Relaxed structures: Cd2AsCl

Hydrostatic pressure was applied to Cd2AsCl. The atoms and the lattice relaxed at each pressure.

Cd2AsCl (R-3m), at 2 GPa, relaxed in PBE (VASP):
{"group": "R-3m", "cell": {"a": 4.092, "c": 19.513}, "sites": [["As", "3b", 0, 0, 0.5], ["Cd", "6c", 0, 0, 0.2375], ["Cl", "3a", 0, 0, 0]]}

Cd2AsCl (R-3m), at 4 GPa, relaxed in PBE (VASP):
{"group": "R-3m", "cell": {"a": 4.052, "c": 19.207}, "sites": [["As", "3b", 0, 0, 0.5], ["Cd", "6c", 0, 0, 0.2383], ["Cl", "3a", 0, 0, 0]]}

Cd2AsCl (R-3m), at 6 GPa, relaxed in PBE (VASP):
{"group": "R-3m", "cell": {"a": 4.018, "c": 18.935}, "sites": [["As", "3b", 0, 0, 0.5], ["Cd", "6c", 0, 0, 0.239], ["Cl", "3a", 0, 0, 0]]}
